Relaxed structures: Ta2C

In Ta2C, one Ta atom in 18 was replaced by Al, Zn or Ge. All runs used one cell of 27 atoms, in which the atoms and the lattice relaxed.

Al substituting for Ta in Ta2C (P-3m1), 1 in 18, relaxed in r2SCAN:
{"group": "R3m", "cell": {"a": 9.311, "c": 14.804}, "sites": [["Al", "3a", 0, 0, 0.2013], ["C", "9b", 0.2214, 0.4427, 0.7771], ["C", "9b", 0.2218, 0.4437, 0.4445], ["C", "9b", 0.2222, 0.4443, 0.1114], ["Ta", "3a", 0, 0, 0.5287], ["Ta", "3a", 0, 0, 0.8615], ["Ta", "9b", 0.1101, 0.2203, 0.0273], ["Ta", "9b", 0.1105, 0.5553, 0.0265], ["Ta", "9b", 0.1108, 0.2215, 0.6922], ["Ta", "18c", 0.0035, 0.3363, 0.8619]]}

Al substituting for Ta in Ta2C (P-3m1), 1 in 18, relaxed in PBEsol:
{"group": "R3m", "cell": {"a": 9.265, "c": 14.741}, "sites": [["Al", "3a", 0, 0, 0.2012], ["C", "9b", 0.2213, 0.4426, 0.7771], ["C", "9b", 0.2218, 0.4437, 0.4446], ["C", "9b", 0.2222, 0.4444, 0.1112], ["Ta", "3a", 0, 0, 0.5285], ["Ta", "3a", 0, 0, 0.8615], ["Ta", "9b", 0.1101, 0.2201, 0.0274], ["Ta", "9b", 0.1105, 0.5552, 0.0267], ["Ta", "9b", 0.1108, 0.2216, 0.6925], ["Ta", "18c", 0.0032, 0.336, 0.8617]]}

Al substituting for Ta in Ta2C (P-3m1), 1 in 18, relaxed in r2SCAN+SOC:
{"group": "R3m", "cell": {"a": 9.307, "c": 14.791}, "sites": [["Al", "3a", 0, 0, 0.8678], ["C", "9b", 0.2214, 0.4427, 0.4438], ["C", "9b", 0.2219, 0.4438, 0.1111], ["C", "9b", 0.2221, 0.4443, 0.7781], ["Ta", "3a", 0, 0, 0.1954], ["Ta", "3a", 0, 0, 0.5282], ["Ta", "9b", 0.1101, 0.2203, 0.694], ["Ta", "9b", 0.1107, 0.5553, 0.6931], ["Ta", "9b", 0.1108, 0.2216, 0.3589], ["Ta", "18c", 0.0033, 0.3361, 0.5286]]}

Zn substituting for Ta in Ta2C (P-3m1), 1 in 18, relaxed in r2SCAN:
{"group": "R3m", "cell": {"a": 9.322, "c": 14.813}, "sites": [["C", "9b", 0.2191, 0.4382, 0.4412], ["C", "9b", 0.2216, 0.4432, 0.7783], ["C", "9b", 0.222, 0.4439, 0.1108], ["Ta", "3a", 0, 0, 0.1947], ["Ta", "3a", 0, 0, 0.5281], ["Ta", "9b", 0.1097, 0.2194, 0.6945], ["Ta", "9b", 0.1102, 0.2204, 0.3577], ["Ta", "9b", 0.1105, 0.5552, 0.694], ["Ta", "18c", 0.0049, 0.337, 0.5282], ["Zn", "3a", 0, 0, 0.8783]]}

Zn substituting for Ta in Ta2C (P-3m1), 1 in 18, relaxed in PBEsol:
{"group": "R3m", "cell": {"a": 9.272, "c": 14.744}, "sites": [["C", "9b", 0.2193, 0.4386, 0.4415], ["C", "9b", 0.2216, 0.4433, 0.7782], ["C", "9b", 0.2219, 0.4438, 0.111], ["Ta", "3a", 0, 0, 0.1945], ["Ta", "3a", 0, 0, 0.5281], ["Ta", "9b", 0.1096, 0.2192, 0.6946], ["Ta", "9b", 0.1102, 0.2204, 0.3579], ["Ta", "9b", 0.1105, 0.5553, 0.694], ["Ta", "18c", 0.0046, 0.3367, 0.5281], ["Zn", "3a", 0, 0, 0.8769]]}

Zn substituting for Ta in Ta2C (P-3m1), 1 in 18, relaxed in r2SCAN+SOC:
{"group": "R3m", "cell": {"a": 9.317, "c": 14.803}, "sites": [["C", "9b", 0.2191, 0.4382, 0.4413], ["C", "9b", 0.2216, 0.4432, 0.7783], ["C", "9b", 0.222, 0.444, 0.1108], ["Ta", "3a", 0, 0, 0.1947], ["Ta", "3a", 0, 0, 0.5281], ["Ta", "9b", 0.1097, 0.2193, 0.6946], ["Ta", "9b", 0.1102, 0.2205, 0.3577], ["Ta", "9b", 0.1104, 0.5552, 0.694], ["Ta", "18c", 0.0048, 0.3368, 0.5282], ["Zn", "3a", 0, 0, 0.878]]}

Ge substituting for Ta in Ta2C (P-3m1), 1 in 18, relaxed in r2SCAN:
{"group": "R3m", "cell": {"a": 9.295, "c": 14.924}, "sites": [["C", "9b", 0.2202, 0.4405, 0.7734], ["C", "9b", 0.2217, 0.1108, 0.7777], ["C", "9b", 0.2219, 0.4437, 0.111], ["Ge", "3a", 0, 0, 0.2294], ["Ta", "3a", 0, 0, 0.5281], ["Ta", "3a", 0, 0, 0.8607], ["Ta", "9b", 0.1078, 0.5539, 0.0288], ["Ta", "9b", 0.1096, 0.2193, 0.0257], ["Ta", "9b", 0.11, 0.22, 0.6904], ["Ta", "18c", 0.0057, 0.3372, 0.8601]]}

Ge substituting for Ta in Ta2C (P-3m1), 1 in 18, relaxed in PBEsol:
{"group": "R3m", "cell": {"a": 9.25, "c": 14.844}, "sites": [["C", "9b", 0.2206, 0.4411, 0.7741], ["C", "9b", 0.2217, 0.1109, 0.7777], ["C", "9b", 0.222, 0.4439, 0.1108], ["Ge", "3a", 0, 0, 0.2268], ["Ta", "3a", 0, 0, 0.5279], ["Ta", "3a", 0, 0, 0.8607], ["Ta", "9b", 0.108, 0.554, 0.0286], ["Ta", "9b", 0.1097, 0.2194, 0.0259], ["Ta", "9b", 0.1101, 0.2202, 0.6909], ["Ta", "18c", 0.0052, 0.3369, 0.8601]]}

Ge substituting for Ta in Ta2C (P-3m1), 1 in 18, relaxed in r2SCAN+SOC:
{"group": "R3m", "cell": {"a": 9.29, "c": 14.916}, "sites": [["C", "9b", 0.2204, 0.4408, 0.7735], ["C", "9b", 0.2217, 0.1108, 0.7777], ["C", "9b", 0.2218, 0.4437, 0.1111], ["Ge", "3a", 0, 0, 0.2294], ["Ta", "3a", 0, 0, 0.5281], ["Ta", "3a", 0, 0, 0.8607], ["Ta", "9b", 0.1078, 0.5539, 0.0287], ["Ta", "9b", 0.1097, 0.2193, 0.0257], ["Ta", "9b", 0.11, 0.2201, 0.6905], ["Ta", "18c", 0.0057, 0.3371, 0.8601]]}
